Relaxed structures from a DFT study of N on O's site in HfO2 (P42/nmc)

They can include metastable forms and reference structures, such as a clean host or a free molecule. Learned potentials proposed many of the starting structures, and made any amorphous part.

A periodic cell (Hf48NO95, charge -1), relaxed in r2SCAN:
144
Lattice="0 -7.1528 10.4038 7.1528 -10.7293 0 7.1528 10.7293 0" pbc="T T T"
N 0.894 0.893 0.179
O 8.054 -6.309 0.281
O 4.423 -6.239 0.298
O 4.519 -2.703 0.299
O 8.05 -2.706 0.307
O 11.576 -2.701 0.3
O 4.544 0.892 0.318
O 8.046 0.893 0.309
O 11.548 0.895 0.318
O 4.516 4.489 0.299
O 8.043 4.494 0.291
O 8.039 8.096 0.275
Hf 8.046 -8.12 1.282
Hf 4.473 -4.471 1.314
Hf 8.049 -4.513 1.299
Hf 11.622 -4.471 1.31
Hf 4.469 -0.902 1.295
Hf 8.048 -0.903 1.296
Hf 11.626 -0.9 1.293
Hf 0.894 -0.825 1.282
Hf 4.466 2.688 1.291
Hf 8.046 2.694 1.289
Hf 11.627 2.689 1.294
Hf 8.045 6.299 1.292
O 6.262 -8.049 2.314
O 9.833 -8.05 2.312
O 2.685 -4.472 2.306
O 6.257 -4.469 2.311
O 9.839 -4.469 2.312
O 2.679 -0.896 2.312
O 6.262 -0.899 2.312
O 9.832 -0.897 2.313
O 13.414 -0.896 2.311
O 6.261 2.688 2.309
O 9.832 2.689 2.309
O 6.254 6.258 2.307
O 8.047 -9.836 2.898
O 4.475 -6.26 2.899
O 8.048 -6.207 2.914
O 0.894 -2.737 2.907
O 4.469 -2.682 2.901
O 8.048 -2.688 2.906
O 11.626 -2.682 2.902
O 4.469 0.894 2.904
O 8.046 0.895 2.897
O 11.625 0.893 2.905
O 4.466 4.468 2.9
O 8.046 4.476 2.873
Hf 6.251 -9.83 3.91
Hf 2.673 -6.263 3.887
Hf 6.263 -6.257 3.906
Hf 9.832 -6.257 3.905
Hf 2.678 -2.682 3.901
Hf 6.261 -2.685 3.904
Hf 9.835 -2.686 3.905
Hf 13.415 -2.682 3.901
Hf 2.689 0.899 3.909
Hf 6.261 0.891 3.898
Hf 9.832 0.889 3.899
Hf 6.266 4.467 3.887
O 6.252 -11.622 4.912
O 6.259 -8.043 4.916
O 9.832 -8.044 4.915
O 2.678 -4.474 4.907
O 6.259 -4.472 4.916
O 9.837 -4.473 4.916
O 13.416 -4.475 4.908
O 2.686 -0.892 4.912
O 6.255 -0.895 4.913
O 9.841 -0.897 4.913
O 6.265 2.682 4.907
O 9.829 2.681 4.908
O 8.048 4.469 5.442
O 4.468 -9.829 5.505
O 8.046 -9.832 5.501
O 4.462 -6.259 5.502
O 8.046 -6.261 5.507
O 11.632 -6.262 5.502
O 0.894 -2.673 5.493
O 4.469 -2.687 5.504
O 8.047 -2.686 5.503
O 11.626 -2.689 5.505
O 4.473 0.9 5.504
O 8.048 0.886 5.489
Hf 8.047 -11.621 6.509
Hf 4.466 -8.037 6.52
Hf 8.047 -8.044 6.519
Hf 11.627 -8.039 6.521
Hf 0.895 -4.479 6.473
Hf 4.466 -4.478 6.518
Hf 8.046 -4.476 6.518
Hf 11.628 -4.481 6.518
Hf 4.47 -0.895 6.504
Hf 8.046 -0.896 6.507
Hf 11.624 -0.896 6.502
Hf 8.047 2.689 6.474
O 6.257 -11.621 7.51
O 9.836 -11.622 7.51
O 2.668 -8.069 7.51
O 6.256 -8.048 7.517
O 9.838 -8.049 7.516
O 6.256 -4.469 7.516
O 9.838 -4.469 7.516
O 13.426 -4.451 7.509
O 2.668 -4.445 7.508
O 6.257 -0.896 7.509
O 9.836 -0.896 7.51
O 6.272 2.655 7.508
O 0.894 -6.26 7.981
O 8.046 -13.397 8.092
O 4.476 -9.843 8.102
O 8.047 -9.84 8.103
O 4.459 -6.258 8.104
O 8.047 -6.259 8.107
O 11.634 -6.262 8.104
O 4.475 -2.674 8.1
O 8.046 -2.678 8.098
O 11.619 -2.675 8.101
O 4.464 0.885 8.101
O 8.048 0.878 8.088
Hf 6.258 -13.42 9.092
Hf 6.261 -9.85 9.119
Hf 2.682 -9.829 9.091
Hf 9.834 -9.849 9.12
Hf 2.605 -6.263 9.131
Hf 6.241 -6.26 9.113
Hf 9.853 -6.259 9.114
Hf 13.489 -6.257 9.13
Hf 2.682 -2.692 9.093
Hf 6.261 -2.669 9.117
Hf 9.831 -2.669 9.115
Hf 6.26 0.903 9.093
O 6.15 -15.185 10.108
O 6.28 -11.65 10.116
O 9.82 -11.648 10.115
O 2.79 -8.064 10.107
O 6.286 -8.06 10.109
O 9.81 -8.058 10.109
O 13.294 -8.06 10.103
O 2.799 -4.459 10.104
O 6.282 -4.461 10.108
O 9.807 -4.458 10.107
O 6.273 -0.87 10.113
O 9.813 -0.869 10.113

A periodic cell (Hf48NO95, charge +1), relaxed in r2SCAN:
144
Lattice="0 -7.1528 10.4038 7.1528 -10.7293 0 7.1528 10.7293 0" pbc="T T T"
O 8.047 -6.273 0.251
O 4.406 -6.227 0.282
O 4.534 -2.717 0.274
O 8.046 -2.68 0.269
O 11.564 -2.714 0.273
N 0.895 0.893 0.251
O 4.482 0.892 0.28
O 8.045 0.899 0.262
O 11.611 0.894 0.28
O 4.528 4.501 0.279
O 8.045 4.469 0.334
O 8.046 8.054 0.253
Hf 8.048 -8.02 1.304
Hf 4.457 -4.472 1.306
Hf 8.045 -4.46 1.276
Hf 11.634 -4.47 1.302
Hf 0.89 -0.927 1.304
Hf 4.456 -0.934 1.297
Hf 8.045 -0.905 1.289
Hf 11.633 -0.935 1.296
Hf 4.469 2.723 1.302
Hf 8.047 2.684 1.325
Hf 11.625 2.72 1.306
Hf 8.046 6.259 1.314
O 6.263 -8.017 2.323
O 9.832 -8.023 2.322
O 2.686 -4.473 2.318
O 6.252 -4.472 2.299
O 9.842 -4.468 2.297
O 2.672 -0.926 2.319
O 6.263 -0.897 2.297
O 9.829 -0.89 2.296
O 13.417 -0.916 2.322
O 6.257 2.679 2.317
O 9.833 2.685 2.316
O 6.251 6.254 2.315
O 8.047 -9.826 2.819
O 4.463 -6.271 2.885
O 8.047 -6.224 2.877
O 0.892 -2.711 2.873
O 4.468 -2.669 2.871
O 8.046 -2.698 2.868
O 11.625 -2.665 2.871
O 4.46 0.883 2.868
O 8.045 0.888 2.86
O 11.631 0.899 2.869
O 4.476 4.454 2.883
O 8.044 4.474 2.978
Hf 6.257 -9.805 3.871
Hf 2.697 -6.263 3.94
Hf 6.263 -6.259 3.882
Hf 9.832 -6.259 3.885
Hf 6.253 -2.706 3.879
Hf 9.838 -2.707 3.88
Hf 2.677 -2.65 3.891
Hf 13.413 -2.65 3.895
Hf 2.683 0.924 3.871
Hf 6.253 0.863 3.871
Hf 9.838 0.863 3.872
Hf 6.241 4.467 3.94
O 6.224 -11.58 4.9
O 6.227 -8.029 4.909
O 9.859 -8.033 4.909
O 6.223 -4.483 4.907
O 9.877 -4.481 4.908
O 2.611 -4.443 4.919
O 13.478 -4.446 4.918
O 2.712 -0.854 4.899
O 6.215 -0.93 4.894
O 9.884 -0.928 4.894
O 6.323 2.646 4.916
O 9.764 2.649 4.914
O 8.043 -9.812 5.434
O 0.891 -2.586 5.443
O 8.047 0.793 5.442
O 4.431 -9.811 5.478
O 4.389 -6.257 5.482
O 8.046 -6.255 5.465
O 11.694 -6.26 5.48
O 4.422 -2.702 5.481
O 8.05 -2.701 5.464
O 11.677 -2.701 5.484
O 4.506 0.915 5.478
O 8.043 4.468 5.694
Hf 0.893 -4.365 6.424
Hf 4.469 -0.892 6.44
Hf 11.622 -0.888 6.442
Hf 8.045 2.571 6.422
Hf 8.046 -11.548 6.509
Hf 4.446 -8.04 6.519
Hf 8.045 -8.045 6.478
Hf 11.647 -8.042 6.52
Hf 4.444 -4.476 6.521
Hf 8.043 -4.473 6.487
Hf 11.644 -4.476 6.522
Hf 8.044 -0.96 6.521
O 6.234 -11.592 7.499
O 9.859 -11.585 7.497
O 6.271 -8.113 7.49
O 9.818 -8.115 7.489
O 2.611 -7.85 7.534
O 2.611 -4.672 7.536
O 13.481 -4.669 7.538
O 6.272 -4.404 7.496
O 9.816 -4.409 7.497
O 6.23 -0.929 7.501
O 9.858 -0.927 7.502
O 6.327 2.881 7.535
O 8.049 -13.432 8.032
O 4.602 -6.258 8.048
O 8.043 -6.262 8.043
O 11.49 -6.26 8.048
O 8.043 0.909 8.035
O 8.044 -9.878 8.072
O 4.415 -9.763 8.074
O 4.415 -2.761 8.078
O 11.674 -2.764 8.082
O 8.046 -2.638 8.114
O 4.523 0.973 8.074
Hf 6.283 -13.406 9.107
Hf 2.659 -9.849 9.111
Hf 6.237 -9.835 9.076
Hf 9.851 -9.833 9.072
Hf 6.325 -6.257 9.129
Hf 9.765 -6.254 9.127
Hf 2.66 -2.676 9.108
Hf 6.231 -2.687 9.087
Hf 9.86 -2.686 9.091
Hf 6.273 0.882 9.111
O 0.893 -6.26 9.162
Hf 2.929 -6.258 9.18
Hf 13.162 -6.258 9.18
O 6.149 -15.154 10.141
O 6.29 -11.641 10.095
O 9.807 -11.639 10.093
O 2.794 -8.096 10.137
O 13.304 -8.095 10.141
O 6.271 -8.047 10.098
O 9.826 -8.045 10.097
O 6.259 -4.471 10.109
O 9.824 -4.472 10.11
O 2.79 -4.425 10.141
O 6.276 -0.88 10.105
O 9.811 -0.879 10.107

A periodic cell (Hf48NO95, charge +3), relaxed in r2SCAN:
144
Lattice="0 -7.1528 10.4038 7.1528 -10.7293 0 7.1528 10.7293 0" pbc="T T T"
O 8.056 -2.686 0.204
O 8.047 0.839 0.248
O 4.52 0.904 0.182
O 11.679 0.902 0.201
O 4.659 -6.405 0.253
O 7.991 -6.145 0.275
O 4.334 -2.694 0.271
O 11.764 -2.648 0.294
O 4.467 4.418 0.265
O 8.051 4.423 0.275
O 8.144 7.947 0.294
N 2.04 -0.056 0.415
Hf 4.441 -4.574 1.205
Hf 4.672 -0.922 1.245
Hf 11.533 -0.863 1.218
Hf 11.61 -4.475 1.29
Hf 7.976 -4.392 1.305
Hf 8.096 -0.928 1.266
Hf 7.994 2.631 1.277
Hf 11.556 2.623 1.349
Hf 4.457 2.651 1.281
Hf 8.032 6.15 1.315
Hf 8.009 -7.851 1.363
Hf 0.593 -1.154 1.474
O 2.628 -0.538 1.678
O 9.771 -4.594 2.242
O 9.832 -8.084 2.324
O 6.201 -7.986 2.327
O 2.671 -4.404 2.339
O 6.175 -4.384 2.293
O 6.356 -0.912 2.318
O 9.838 -0.931 2.32
O 6.227 2.637 2.312
O 9.778 2.724 2.289
O 6.278 6.319 2.32
O 13.153 -0.997 2.437
O 7.921 -9.911 2.677
O 4.41 -6.224 2.827
O 8.032 -2.725 2.846
O 4.464 0.8 2.84
O 11.568 0.953 2.838
O 8.002 -6.316 2.852
O 11.521 -2.897 2.912
O 0.88 -2.573 2.936
O 4.372 -2.406 2.87
O 8.045 0.896 2.866
O 4.486 4.485 2.862
O 8.008 4.487 2.896
Hf 2.628 0.961 3.821
Hf 6.209 -9.876 3.888
Hf 2.656 -6.318 3.884
Hf 6.188 -6.296 3.897
Hf 9.847 -6.232 3.854
Hf 6.191 -2.666 3.854
Hf 9.775 -2.692 3.914
Hf 13.287 -2.746 3.922
Hf 6.238 0.884 3.882
Hf 9.796 0.867 3.915
Hf 6.232 4.443 3.949
Hf 2.67 -2.827 3.975
O 2.548 -0.899 4.612
O 6.313 -11.663 4.928
O 6.252 -8.089 4.892
O 9.791 -8.021 4.883
O 9.807 -4.479 4.905
O 6.184 -4.45 4.872
O 6.209 -0.899 4.916
O 9.809 -0.917 4.926
O 6.185 2.639 4.922
O 9.84 2.649 4.875
O 2.689 -4.586 4.973
O 13.387 -4.5 4.964
O 4.494 -9.89 5.443
O 8.046 -9.823 5.366
O 4.526 -6.303 5.418
O 11.595 -6.268 5.449
O 7.966 -6.248 5.44
O 4.367 0.872 5.445
O 0.97 -2.761 5.514
O 4.38 -2.687 5.45
O 8.014 -2.682 5.45
O 11.641 -2.685 5.474
O 8.043 0.887 5.482
O 7.991 4.428 5.544
Hf 8.045 -11.629 6.386
Hf 8.038 -8.054 6.429
Hf 4.527 -4.512 6.443
Hf 8.035 -4.477 6.449
Hf 4.506 -8.087 6.451
Hf 11.613 -8.075 6.464
Hf 11.621 -4.488 6.481
Hf 4.522 -0.9 6.472
Hf 8.058 -0.91 6.491
Hf 11.656 -0.917 6.525
Hf 0.909 -4.506 6.563
Hf 8.082 2.646 6.551
O 9.842 -11.593 7.386
O 2.745 -7.942 7.405
O 6.296 -11.66 7.503
O 6.276 -8.094 7.505
O 9.809 -8.073 7.479
O 2.743 -4.502 7.53
O 6.287 -4.389 7.484
O 9.812 -4.441 7.492
O 9.842 -0.867 7.534
O 6.274 -0.826 7.516
O 6.248 2.731 7.542
O 13.384 -4.518 7.567
O 8.046 -9.87 7.995
O 8.041 -6.253 8.036
O 11.556 -6.261 8.011
O 4.591 -6.201 7.977
O 8.08 -13.479 8.097
O 4.471 -9.867 8.052
O 11.644 -2.697 8.075
O 4.483 -2.64 8.06
O 8.053 -2.623 8.064
O 4.497 0.932 8.072
O 8.074 0.943 8.101
O 0.924 -6.251 8.229
Hf 6.28 -9.876 9.013
Hf 9.822 -9.852 8.988
Hf 9.797 -6.284 9.05
Hf 13.331 -6.294 8.99
Hf 2.825 -6.118 8.974
Hf 9.83 -2.794 9.032
Hf 6.307 -13.48 9.129
Hf 2.704 -10.029 9.107
Hf 6.286 -6.283 9.089
Hf 2.717 -2.669 9.089
Hf 6.261 -2.706 9.082
Hf 6.269 0.869 9.111
O 2.648 -8.01 9.817
O 9.943 -11.59 10.041
O 6.173 -11.612 10.082
O 6.218 -8.099 10.117
O 9.872 -8.072 10.093
O 6.312 -4.492 10.092
O 9.837 -4.522 10.101
O 9.934 -1.055 10.125
O 6.267 -0.924 10.11
O 6.649 -15.397 10.151
O 13.589 -7.982 10.204
O 2.551 -4.449 10.152

A periodic cell (Hf48NO95, atomic moments summing to 0.7 μB), relaxed in r2SCAN:
144
Lattice="0 -7.1528 10.4038 7.1528 -10.7293 0 7.1528 10.7293 0" pbc="T T T"
N 7.717 -9.832 0.347
O 7.883 -6.277 0.285
O 4.258 -6.204 0.317
O 7.943 -2.696 0.288
O 11.414 -2.731 0.32
O 4.321 -2.645 0.293
O 4.395 0.896 0.263
O 7.947 0.896 0.295
O 11.456 0.897 0.3
O 4.329 4.437 0.291
O 7.946 4.487 0.299
O 7.886 8.069 0.285
Hf 8.108 -8.014 1.343
Hf 8.058 -4.482 1.292
Hf 11.641 -4.498 1.302
Hf 4.478 -4.439 1.305
Hf 0.956 -0.922 1.34
Hf 4.509 -0.877 1.308
Hf 8.068 -0.902 1.292
Hf 11.633 -0.909 1.267
Hf 4.516 2.668 1.306
Hf 8.074 2.691 1.296
Hf 11.63 2.706 1.268
Hf 8.066 6.275 1.292
O 6.258 -8.036 2.278
O 9.879 -8.032 2.327
O 6.262 -4.484 2.3
O 9.835 -4.489 2.304
O 2.68 -4.442 2.306
O 2.722 -0.882 2.328
O 6.273 -0.899 2.306
O 9.831 -0.908 2.31
O 13.416 -0.891 2.278
O 6.278 2.69 2.307
O 9.831 2.68 2.312
O 6.272 6.276 2.303
O 8.075 -9.822 2.915
O 4.476 -6.255 2.887
O 8.067 -6.262 2.893
O 0.921 -2.664 2.895
O 4.495 -2.687 2.89
O 8.058 -2.696 2.88
O 11.639 -2.688 2.89
O 4.5 0.904 2.878
O 8.06 0.888 2.884
O 11.634 0.887 2.879
O 4.504 4.491 2.885
O 8.069 4.482 2.902
Hf 6.265 -9.843 3.875
Hf 2.705 -6.272 3.908
Hf 6.265 -6.263 3.886
Hf 9.865 -6.24 3.892
Hf 2.71 -2.691 3.915
Hf 6.278 -2.679 3.902
Hf 9.851 -2.672 3.879
Hf 13.427 -2.682 3.886
Hf 2.715 0.904 3.917
Hf 6.285 0.906 3.904
Hf 9.853 0.892 3.881
Hf 6.284 4.483 3.902
O 6.303 -11.624 4.892
O 6.276 -8.057 4.894
O 9.851 -8.025 4.913
O 2.721 -4.479 4.908
O 6.254 -4.474 4.902
O 9.84 -4.457 4.906
O 13.453 -4.461 4.905
O 2.716 -0.888 4.913
O 6.258 -0.886 4.901
O 9.839 -0.897 4.906
O 6.278 2.695 4.903
O 9.852 2.668 4.91
O 4.492 -9.85 5.479
O 8.086 -9.832 5.492
O 4.489 -6.273 5.478
O 8.047 -6.252 5.484
O 11.634 -6.24 5.469
O 0.939 -2.684 5.49
O 4.483 -2.677 5.491
O 8.033 -2.678 5.48
O 11.643 -2.679 5.482
O 4.473 0.913 5.485
O 8.042 0.896 5.486
O 8.069 4.471 5.526
Hf 8.048 -11.614 6.49
Hf 4.491 -8.063 6.482
Hf 8.057 -8.042 6.485
Hf 11.6 -8.02 6.498
Hf 0.884 -4.458 6.509
Hf 4.49 -4.472 6.478
Hf 8.051 -4.467 6.487
Hf 11.6 -4.466 6.503
Hf 4.457 -0.877 6.494
Hf 8.041 -0.898 6.493
Hf 11.609 -0.904 6.502
Hf 8.036 2.671 6.506
O 9.829 -11.673 7.506
O 6.256 -11.635 7.495
O 6.278 -8.073 7.499
O 9.822 -8.076 7.512
O 2.698 -8.002 7.505
O 2.7 -4.517 7.506
O 13.392 -4.48 7.488
O 6.277 -4.443 7.503
O 9.819 -4.423 7.507
O 6.254 -0.877 7.5
O 9.825 -0.842 7.5
O 6.239 2.703 7.488
O 8.031 -13.462 8.084
O 8.037 -9.88 8.085
O 4.459 -9.812 8.088
O 4.521 -6.259 8.056
O 8.044 -6.255 8.079
O 11.555 -6.252 8.052
O 4.46 -2.705 8.091
O 8.033 -2.631 8.087
O 11.592 -2.64 8.082
O 4.44 0.857 8.083
O 8.031 0.947 8.081
O 0.878 -6.255 8.167
Hf 2.749 -6.254 9.023
Hf 6.244 -13.397 9.078
Hf 9.825 -9.856 9.111
Hf 2.674 -9.806 9.088
Hf 6.266 -9.833 9.082
Hf 6.289 -6.257 9.107
Hf 9.828 -6.261 9.114
Hf 13.366 -6.257 9.108
Hf 2.676 -2.705 9.087
Hf 6.259 -2.681 9.086
Hf 9.822 -2.662 9.111
Hf 6.242 0.883 9.076
O 5.927 -15.151 10.028
O 13.082 -8.092 10.028
O 9.675 -11.668 10.088
O 6.112 -11.611 10.096
O 6.171 -8.051 10.099
O 9.702 -8.057 10.096
O 2.512 -7.991 10.108
O 2.514 -4.52 10.112
O 6.17 -4.464 10.1
O 9.7 -4.459 10.094
O 6.11 -0.901 10.098
O 9.672 -0.846 10.084

A periodic cell (Hf48NO95, charge +2, atomic moments summing to 0.7 μB), relaxed in r2SCAN:
144
Lattice="0 -7.1528 10.4038 7.1528 -10.7293 0 7.1528 10.7293 0" pbc="T T T"
O 8.04 -6.016 0.185
O 8.034 -2.63 0.221
O 8.042 0.894 0.245
O 8.044 7.801 0.198
O 4.614 -6.329 0.275
O 4.315 -2.612 0.282
O 11.778 -2.612 0.282
O 4.34 0.899 0.254
O 11.743 0.89 0.251
O 4.3 4.397 0.284
O 8.05 4.418 0.255
Hf 4.474 -4.469 1.23
Hf 11.628 -4.472 1.233
Hf 8.05 -7.7 1.3
Hf 8.053 -4.323 1.328
Hf 0.899 -1.242 1.308
Hf 4.46 -0.876 1.315
Hf 8.05 -0.874 1.293
Hf 11.645 -0.878 1.322
Hf 4.468 2.665 1.326
Hf 8.057 2.651 1.305
Hf 11.645 2.666 1.315
Hf 8.053 6.114 1.351
N 8.044 -9.835 1.503
O 6.267 -7.997 2.34
O 9.832 -8 2.337
O 2.69 -4.498 2.299
O 6.261 -4.445 2.283
O 9.838 -4.442 2.289
O 2.681 -0.927 2.349
O 6.256 -0.881 2.294
O 9.844 -0.885 2.293
O 13.423 -0.944 2.349
O 6.264 2.667 2.303
O 9.847 2.661 2.3
O 6.263 6.232 2.299
O 8.052 -6.216 2.84
O 8.05 -2.651 2.849
O 8.047 -9.835 2.905
O 4.462 -6.251 2.863
O 0.903 -2.724 2.853
O 4.482 -2.69 2.868
O 11.621 -2.699 2.87
O 4.485 0.902 2.873
O 8.053 0.89 2.852
O 11.623 0.885 2.872
O 8.054 4.446 2.908
O 4.489 4.482 2.867
Hf 2.712 -6.253 3.918
Hf 6.237 -6.257 3.879
Hf 9.865 -6.262 3.884
Hf 2.715 -2.687 3.898
Hf 6.253 -2.672 3.886
Hf 9.848 -2.675 3.887
Hf 13.391 -2.688 3.896
Hf 6.288 0.902 3.896
Hf 9.82 0.903 3.894
Hf 6.245 4.474 3.916
Hf 6.168 -9.847 3.973
Hf 2.781 0.881 3.964
O 6.254 -11.641 4.93
O 6.251 -8.037 4.919
O 9.846 -8.045 4.915
O 2.689 -4.47 4.915
O 6.273 -4.462 4.888
O 9.832 -4.463 4.889
O 13.401 -4.475 4.915
O 2.685 -0.911 4.931
O 6.256 -0.88 4.901
O 9.852 -0.877 4.899
O 6.226 2.674 4.918
O 9.87 2.675 4.915
O 8.044 -9.845 5.414
O 8.057 -6.262 5.446
O 4.534 -9.84 5.465
O 11.603 -6.254 5.452
O 4.484 -6.248 5.45
O 0.889 -2.696 5.462
O 4.481 -2.679 5.462
O 8.056 -2.666 5.453
O 11.62 -2.68 5.462
O 4.415 0.883 5.464
O 8.048 0.914 5.454
O 8.044 4.466 5.567
Hf 8.054 -4.463 6.447
Hf 8.047 -11.637 6.476
Hf 8.048 -8.055 6.45
Hf 4.485 -8.034 6.486
Hf 11.611 -8.038 6.482
Hf 4.483 -4.464 6.476
Hf 11.614 -4.465 6.47
Hf 0.893 -4.448 6.538
Hf 4.468 -0.909 6.516
Hf 8.05 -0.884 6.479
Hf 11.627 -0.91 6.508
Hf 8.047 2.669 6.549
O 6.269 -11.64 7.51
O 9.825 -11.646 7.514
O 6.281 -8.069 7.498
O 9.817 -8.078 7.496
O 2.709 -7.992 7.519
O 2.715 -4.516 7.518
O 13.378 -4.518 7.519
O 6.278 -4.444 7.488
O 9.825 -4.447 7.49
O 6.271 -0.873 7.503
O 9.829 -0.865 7.502
O 6.23 2.73 7.522
O 8.046 -9.855 8.036
O 4.534 -6.265 8.033
O 8.049 -6.261 8.048
O 11.562 -6.274 8.033
O 8.046 -13.457 8.052
O 4.458 -9.817 8.065
O 4.465 -2.682 8.065
O 8.053 -2.662 8.062
O 11.632 -2.678 8.06
O 4.481 0.898 8.064
O 8.047 0.939 8.057
O 0.892 -6.26 8.263
Hf 6.259 -9.796 9.045
Hf 9.833 -9.8 9.042
Hf 2.767 -6.259 9.04
Hf 13.325 -6.259 9.042
Hf 6.265 -2.722 9.048
Hf 6.262 -13.384 9.104
Hf 2.68 -9.863 9.108
Hf 6.293 -6.257 9.076
Hf 9.805 -6.262 9.076
Hf 2.678 -2.66 9.11
Hf 9.842 -2.723 9.055
Hf 6.261 0.867 9.113
O 6.51 -15.244 10.122
O 6.116 -11.546 10.079
O 9.957 -11.542 10.089
O 2.417 -8.003 10.121
O 6.199 -8.024 10.106
O 9.878 -8.032 10.107
O 2.398 -4.518 10.111
O 6.201 -4.486 10.107
O 9.883 -4.494 10.107
O 6.12 -0.978 10.085
O 9.968 -0.972 10.085
O 6.526 2.728 10.123

A periodic cell (Hf48NO95, charge +4, atomic moments summing to 0.8 μB), relaxed in r2SCAN:
144
Lattice="0 -7.1528 10.4038 7.1528 -10.7293 0 7.1528 10.7293 0" pbc="T T T"
O 1.894 1.755 0.128
O 11.593 0.897 0.24
O 4.399 1.017 0.175
O 4.525 -6.271 0.312
O 8.212 -6.305 0.255
O 4.608 -2.743 0.289
O 11.577 -2.686 0.301
O 7.963 -2.607 0.256
O 8.022 0.95 0.278
O 4.042 4.302 0.276
O 8.04 4.509 0.334
O 7.961 7.949 0.283
Hf 8 -4.398 1.236
Hf 11.562 -4.536 1.265
Hf 4.45 -0.936 1.256
Hf 8.003 -0.86 1.317
Hf 11.585 -0.93 1.33
Hf 8.064 2.728 1.347
Hf 11.557 2.672 1.317
Hf 4.41 -4.485 1.359
Hf 0.811 -1.083 1.406
Hf 4.552 2.689 1.435
Hf 8.037 6.21 1.414
Hf 7.925 -7.83 1.569
O 9.836 -7.925 2.341
O 6.24 -4.467 2.316
O 9.787 -4.498 2.307
O 9.788 -0.881 2.319
O 2.636 -0.792 2.268
O 6.232 -0.819 2.308
O 6.217 6.32 2.328
O 6.102 -7.929 2.438
O 2.647 -4.306 2.371
O 13.363 -0.887 2.373
O 9.821 2.726 2.361
O 6.31 2.757 2.391
O 7.967 -9.729 2.745
O 8.01 -2.681 2.843
O 11.587 0.882 2.847
O 4.464 0.985 2.847
O 7.979 -6.274 2.926
O 4.362 -6.122 2.934
O 11.57 -2.659 2.891
O 0.863 -2.581 2.905
O 4.45 -2.586 2.871
O 8.036 0.909 2.876
O 4.512 4.504 2.864
O 8.059 4.568 3.004
Hf 2.632 0.914 3.815
Hf 6.199 -9.842 3.907
Hf 9.847 -6.266 3.879
Hf 6.134 -6.245 3.944
Hf 6.225 -2.711 3.878
Hf 9.784 -2.73 3.88
Hf 13.344 -2.689 3.916
Hf 6.25 0.845 3.915
Hf 9.806 0.817 3.894
Hf 2.682 -2.669 3.96
Hf 6.248 4.47 3.974
Hf 2.663 -6.301 4.063
O 6.251 -11.62 4.929
O 9.867 -8.044 4.908
O 9.862 -4.488 4.932
O 6.188 -0.952 4.903
O 9.851 -0.962 4.933
O 2.745 -0.818 4.878
O 9.742 2.591 4.939
O 6.373 2.665 4.945
O 6.193 -8.044 4.955
O 2.634 -4.453 5.029
O 6.152 -4.466 4.957
O 13.532 -4.454 4.975
O 4.464 -9.87 5.442
O 8.04 -9.824 5.382
O 4.399 -6.287 5.494
O 8.032 -6.265 5.478
O 11.701 -6.263 5.455
O 4.391 -2.698 5.488
O 8.029 -2.727 5.457
O 11.704 -2.727 5.506
O 0.958 -2.605 5.472
O 8.014 0.762 5.462
O 4.563 0.921 5.47
O 8.12 4.452 5.761
Hf 4.511 -0.881 6.439
Hf 8.028 2.529 6.448
Hf 8.025 -11.549 6.502
Hf 4.567 -8.115 6.5
Hf 8.073 -8.069 6.459
Hf 11.637 -8.058 6.494
Hf 4.501 -4.459 6.523
Hf 8.087 -4.499 6.485
Hf 11.658 -4.494 6.539
Hf 0.925 -4.363 6.478
Hf 8.096 -0.989 6.524
Hf 11.664 -0.913 6.458
O 9.87 -11.732 7.494
O 6.236 -11.547 7.511
O 6.346 -8.263 7.492
O 9.829 -8.121 7.5
O 2.679 -7.873 7.502
O 6.316 -4.392 7.541
O 9.833 -4.418 7.525
O 6.281 -0.933 7.515
O 9.9 -0.944 7.55
O 13.493 -4.742 7.594
O 6.278 2.844 7.553
O 2.664 -4.686 7.748
O 8.016 -13.471 8.035
O 4.74 -6.339 7.962
O 11.453 -6.266 8.019
O 8.115 -9.949 8.064
O 4.426 -9.76 8.073
O 8.034 -6.268 8.061
O 4.463 -2.77 8.074
O 11.733 -2.816 8.116
O 8.107 -2.629 8.108
O 4.515 0.918 8.071
O 8.062 0.918 8.081
Hf 3.043 -6.441 8.946
O 0.884 -6.567 9.012
Hf 6.303 -2.698 9.017
Hf 2.671 -2.48 9.027
Hf 2.704 -9.919 9.111
Hf 6.282 -9.836 9.081
Hf 9.872 -9.735 9.075
Hf 13.097 -6.301 9.117
Hf 9.745 -6.224 9.132
Hf 9.919 -2.684 9.095
Hf 6.319 -13.499 9.193
Hf 6.351 -6.17 9.199
Hf 6.253 0.841 9.158
O 6.423 -11.694 10.083
O 9.793 -11.517 10.091
O 2.825 -8.15 10.117
O 6.186 -7.978 10.1
O 9.806 -8.004 10.126
O 6.024 -0.99 10.109
O 13.361 -8.075 10.197
O 6.234 -4.388 10.199
O 9.826 -4.448 10.151
O 9.908 -0.916 10.165
O 6.327 -15.281 10.255
N 1.002 -6.388 10.369
